Relaxed structures: Bi2Sb2S3Se3

One point defect at a time was put into Bi2Sb2S3Se3: Sb-on-S antisite (site 2 of 3); Se vacancy (site 2 of 3); Se-on-Bi antisite (next to 3 S and 3 Se). The perfect cell has 30 atoms. Its lattice was held, and the atoms relaxed.

A neutral Sb-on-S antisite (site 2 of 3) in Bi2Sb2S3Se3 (Cm), 30-atom cell, relaxed in PBE+D3(BJ) (VASP):
30
Lattice="0 6.9542 0 6.0226 3.4771 0 -2.0075 -1.159 -18.5324" pbc="T T T"
Sb 1.979 3.461 -16.681
Sb 0.026 6.942 -16.685
Sb 4.018 6.983 -16.685
S 2.007 1.164 -15.348
S 0.004 4.633 -15.348
Sb 4.018 4.638 -14.874
Se -0.01 2.313 -12.731
Se 4.015 2.319 -12.724
Se 2.008 5.795 -12.724
Bi -0.008 0.001 -11.055
Bi 2.009 3.478 -11.055
Bi 4.012 6.947 -11.055
Se -0.001 4.639 -9.086
Se 4.008 4.632 -9.103
Se 2.01 8.111 -9.086
Sb 0 2.318 -7.218
Sb 2.002 5.795 -7.215
Sb 4.012 9.267 -7.215
S 1.986 3.465 -5.867
S 0.01 6.956 -5.872
S 4.021 6.962 -5.872
S 4.002 4.629 -3.481
S 0.003 4.659 -3.478
S 2.029 8.104 -3.478
Bi 0 2.318 -2.02
Bi 2.009 5.8 -2.024
Bi 4.02 9.271 -2.024
Se 0.002 0.046 -0.065
Se 1.977 3.46 -0.054
Se 4.056 6.934 -0.065

A neutral Se vacancy (site 2 of 3) in Bi2Sb2S3Se3 (Cm), 30-atom cell, relaxed in PBE+D3(BJ) (VASP):
29
Lattice="0 6.9542 0 6.0226 3.4771 0 -2.0075 -1.159 -18.5324" pbc="T T T"
Se 0.002 2.319 -18.491
Se 4.011 2.317 -18.492
Se 2.004 5.792 -18.492
Sb -0.001 -0.001 -16.625
Sb 2.004 3.475 -16.631
Sb 4.013 6.954 -16.625
S 2.005 1.157 -15.277
S -0.003 4.635 -15.277
S 4.015 4.636 -15.227
Se 0.113 2.383 -12.706
Se 1.899 5.86 -12.706
Se 4.017 9.146 -12.706
Bi 1.99 3.467 -11.051
Bi 0.023 6.945 -11.049
Bi 4.019 6.978 -11.049
Se 0.001 4.639 -9.206
Se 2.011 8.113 -9.206
Sb -0.308 2.14 -7.318
Sb 4.017 2.692 -7.33
Sb 2.332 5.61 -7.33
S -0.066 0.039 -5.918
S 2.065 3.51 -5.925
S 4.016 6.878 -5.918
S 2.006 1.158 -3.414
S -0.001 4.635 -3.414
S 4.012 4.634 -3.396
Bi -0.004 2.316 -1.961
Bi 4.013 2.318 -1.961
Bi 2.006 5.793 -1.961

A neutral Se-on-Bi antisite (next to 3 S and 3 Se) in Bi2Sb2S3Se3 (Cm), 30-atom cell, relaxed in PBE+D3(BJ) (VASP):
30
Lattice="0 6.9542 0 6.0226 3.4771 0 -2.0075 -1.159 -18.5324" pbc="T T T"
Sb 0.063 0.036 -16.729
Sb 2.011 3.529 -16.668
Sb 4.062 6.931 -16.668
S 2.105 1.216 -15.325
S 0.037 4.608 -15.318
S 4.009 4.683 -15.318
Se -0.022 2.296 -12.747
Se 3.994 2.306 -12.739
Se 1.977 5.787 -12.747
Bi -0.016 -0.009 -11.089
Bi 1.98 3.457 -11.106
Bi 3.983 6.94 -11.106
Se 1.985 1.146 -9.119
Se -0.047 4.625 -9.084
Se 3.982 4.601 -9.084
Sb -0.04 2.308 -7.233
Sb 3.992 2.305 -7.228
Sb 1.978 5.766 -7.233
S -0.046 -0.027 -5.907
S 1.94 3.496 -5.851
S 3.998 6.886 -5.851
S 1.854 1.07 -3.447
S 4.088 4.352 -3.31
S -0.209 4.842 -3.31
Se 4.203 2.426 -2.158
Bi 0.099 2.285 -1.886
Bi 2.029 5.898 -1.886
Se 0.124 0.072 -0.008
Se 2.085 3.445 -0.017
Se 4.027 7.038 -0.017
